Relaxed structures: In4PAs3

In In4PAs3, every In atom was replaced by Al or Ga. Each began in the structure of In4PAs3, and the atoms and the lattice relaxed within its symmetry.

In4PAs3 (P3m1), relaxed in LDA (CP2K):
{"group": "P3m1", "cell": {"a": 4.23, "c": 13.915}, "sites": [["As", "1b", "1/3", "2/3", 0.8129], ["As", "1c", "2/3", "1/3", 0.0662], ["As", "1c", "2/3", "1/3", 0.5597], ["In", "1b", "1/3", "2/3", 0.0013], ["In", "1b", "1/3", "2/3", 0.4944], ["In", "1c", "2/3", "1/3", 0.2548], ["In", "1c", "2/3", "1/3", 0.7479], ["P", "1b", "1/3", "2/3", 0.3118]]}

Al4PAs3 (P3m1), relaxed in LDA (CP2K):
{"group": "P3m1", "cell": {"a": 3.937, "c": 12.945}, "sites": [["Al", "1b", "1/3", "2/3", 0.0014], ["Al", "1b", "1/3", "2/3", 0.4945], ["Al", "1c", "2/3", "1/3", 0.2549], ["Al", "1c", "2/3", "1/3", 0.7481], ["As", "1b", "1/3", "2/3", 0.8127], ["As", "1c", "2/3", "1/3", 0.066], ["As", "1c", "2/3", "1/3", 0.5595], ["P", "1b", "1/3", "2/3", 0.3119]]}

Ga4PAs3 (P3m1), relaxed in LDA (CP2K):
{"group": "P3m1", "cell": {"a": 3.924, "c": 12.932}, "sites": [["As", "1b", "1/3", "2/3", 0.8127], ["As", "1c", "2/3", "1/3", 0.066], ["As", "1c", "2/3", "1/3", 0.5596], ["Ga", "1b", "1/3", "2/3", 0.0013], ["Ga", "1b", "1/3", "2/3", 0.4943], ["Ga", "1c", "2/3", "1/3", 0.2549], ["Ga", "1c", "2/3", "1/3", 0.7479], ["P", "1b", "1/3", "2/3", 0.3123]]}

Ga4PAs3 (P3m1), held on the lattice of In4PAs3, relaxed in PBE (ABINIT):
{"group": "P3m1", "cell": {"a": 4.328, "c": 14.218}, "sites": [["As", "1b", "1/3", "2/3", 0.8118], ["As", "1c", "2/3", "1/3", 0.0657], ["As", "1c", "2/3", "1/3", 0.5583], ["Ga", "1b", "1/3", "2/3", 0.002], ["Ga", "1b", "1/3", "2/3", 0.4941], ["Ga", "1c", "2/3", "1/3", 0.2555], ["Ga", "1c", "2/3", "1/3", 0.7479], ["P", "1b", "1/3", "2/3", 0.3137]]}

Ga4PAs3 (P3m1), held on the lattice of In4PAs3, relaxed in LDA (CP2K):
{"group": "P3m1", "cell": {"a": 4.23, "c": 13.915}, "sites": [["As", "1b", "1/3", "2/3", 0.812], ["As", "1c", "2/3", "1/3", 0.0656], ["As", "1c", "2/3", "1/3", 0.5586], ["Ga", "1b", "1/3", "2/3", 0.0018], ["Ga", "1b", "1/3", "2/3", 0.4943], ["Ga", "1c", "2/3", "1/3", 0.2552], ["Ga", "1c", "2/3", "1/3", 0.748], ["P", "1b", "1/3", "2/3", 0.3135]]}
